Relaxed structures: TiZrO4

In TiZrO4, a fraction x of the Zr atoms was replaced by Sn. Every composition used one cell of 12 atoms with 2 of these sites, and the atoms and the lattice relaxed.

TiSnO4 (I41/a), unstable to distortion according to a learned potential, relaxed in PBEsol (VASP):
{"group": "I4_1/a", "origin": 2, "cell": {"a": 4.914, "c": 10.571}, "sites": [["O", "16f", 0.2081, 0.492, 0.2894], ["Sn", "4a", 0, 0.25, 0.125], ["Ti", "4b", 0, 0.25, 0.625]]}
